V6IrAl (Pm-3)

V6IrAl was derived from W6IrAl (Pm-3; itself made from Mo6RuIr by substitution) by replacing W by V.

r2SCAN: meta-GGA DFT (our DFT code), gave the structure
HSE06: hybrid DFT (our DFT code), relaxed for itself
PBEsol: plane-wave DFT (our DFT code), relaxed for itself

Computing times, on virtual CPUs of a shared AMD EPYC server
Method | k-points | One run
r2SCAN (our DFT code) | 8×8×8 | 32 s on 1 CPU
PBEsol (our DFT code) | 8×8×8 | 16 s on 1 CPU
r2SCAN+SOC (our DFT code) | 8×8×8 | 86 s on 2 CPUs
MS-B86bl (VASP) | 8×8×8 | not given
HSE12 (our DFT code) | 7×7×7 | 27 s on 6 CPUs
HSE06 (our DFT code) | 7×7×7 | 26 s on 6 CPUs
PBEsol+DMFT (w2dynamics) | 12×12×12 | not given
One run is the wall time to compute the 8-atom cell from scratch, at fixed geometry with those k-points, plus any analysis of its bands, orbitals and charges, which differs between methods. DMFT's k-points and times are for primitive cells, which can have fewer atoms, and one run covers its bands and all the iterations of its loop.

The resistivity is only the part that phonons cause in a perfect, ordered crystal, by the Boltzmann equation with harmonic phonons and no thermal expansion. In tests, half of 74 compounds measured 1.1 to 2 times r2SCAN's value, or 1.2 to 2.1 times PBEsol's, in part from their defects. A quarter measured more, carbides often several times as much, and a few about a third less than was computed. Spin-orbit coupling is left out, and can matter with Ir: in tests with Ta, W, Re, Ir and Pt, leaving it out put the resistivity 4 to 36% low. With a mean free path under about 3 nm a real metal's resistivity begins to saturate. That is left out, and may be why PBEsol puts titanium's and vanadium's about 25% high. Vanadium's is 60% high in r2SCAN, which makes its coupling too strong. HSE06 tends to make a metal's bands too wide and its moments too large, so a GGA is often nearer to measurement.

The crystal is cubic (Pm-3). Its primitive cell in extended XYZ format, in Å:
8
Lattice="4.7602 0 0 0 4.7602 0 0 0 4.7602" pbc="T T T"
Al 0 0 0
V 0 2.38 3.558
V 2.38 1.202 0
V 3.558 0 2.38
V 0 2.38 1.202
V 2.38 3.558 0
V 1.202 0 2.38
Ir 2.38 2.38 2.38

Method | Formation energy (eV/atom) | Volume per atom (Å³) | Resistivity from phonons at 300 K (mean over directions), in μΩ cm | Bulk modulus (GPa)
r2SCAN | −0.392 | 13.48 | 69.7 | n/a
HSE06 | −0.422 | 13.27 | n/a | 228
PBEsol | −0.349 | 13.25 | 68.1 | 216

It has no band gap in r2SCAN, and the states at the Fermi level are mainly V d. It has none in HSE12 or HSE06 either. Dynamical mean-field theory (PBEsol+DMFT in w2dynamics; U = 4.9 eV and J = 0.64 eV on V d) describes the paramagnet at 600 K. Such results depend on U and J. The paramagnet is a Fermi liquid. It has a mass enhancement of 1.3 and no large unscreened d moment.

At 0 K, r2SCAN finds no imaginary vibration in a supercell of 64 atoms.